Crystal record: Fe12AlGa3 (Imm2)

Fe12AlGa3 was built from Fe3Ga (P63/mmc) by replacing 25% of the Ga by Al in an ordered pattern.

The geometry is from PBEsol (VASP, 450 eV cutoff) under symmetry constraints. Values from the machine-learned potential PET-OMat-S follow a separate relaxation.

Computing times, on virtual CPUs of a shared Intel Xeon server
Method | k-points | One run
PBEsol (VASP) | 7×7×7 | not given
PET-OMat-S | n/a | under 1 s on 1 CPU
PBEsol+DMFT (w2dynamics) | 8×8×8 | 18 min on 16 CPUs
One run is the wall time to compute the 16-atom cell from scratch, at fixed geometry with those k-points, plus any analysis of its bands, orbitals and charges, which differs between methods. DMFT's k-points and times are for primitive cells, which can have fewer atoms, and one run covers its bands and all the iterations of its loop.

The density of states is a broadened average over interpolated bands, and can be 20% or more from the value at the Fermi level itself. The spins were started parallel, and another order may lie lower.

data_Fe12AlGa3
_symmetry_space_group_name_H-M 'Imm2'
_symmetry_Int_Tables_number 44
_cell_length_a 5.098
_cell_length_b 8.231
_cell_length_c 8.827
_cell_angle_alpha 90
_cell_angle_beta 90
_cell_angle_gamma 90
loop_
_atom_site_label
_atom_site_fract_x
_atom_site_fract_y
_atom_site_fract_z
Fe1 0 0.5 0.1591
Fe2 0 0 0.1601
Fe3 0 0.2499 0.8401
Fe4 0.24 0.25 0.08
Fe5 0.2394 0 0.9204
Fe6 0.2601 0 0.4198
Al1 0 0 0.6666
Ga1 0.5 0 0.1667
Ga2 0 0.2505 0.3333

Property | PBEsol | PET-OMat-S
Formation energy (eV/atom) | −0.146 | −0.129
Spin moment per atom (μB) | 1.59 | n/a
Volume per atom (Å³) | 11.58 | 12.16
Bulk modulus (GPa) | n/a | 118
Density of states within 0.4 eV of E_F (states/eV per atom) | 0.85 | n/a

It has no band gap in PBEsol, and the states at the Fermi level are mainly Fe d. Dynamical mean-field theory (PBEsol+DMFT in w2dynamics; U = 6.6 eV and J = 0.82 eV on Fe d) describes the paramagnet at 600 K. Such results depend on U and J. The paramagnet is a metal whose quasiparticles are damped, so its mass enhancement is rough. It has a mass enhancement of 3.7 and unscreened d moments of up to 1.5 μB.

At 0 K, PET-OMat-S finds no imaginary vibration in a supercell of 32 atoms.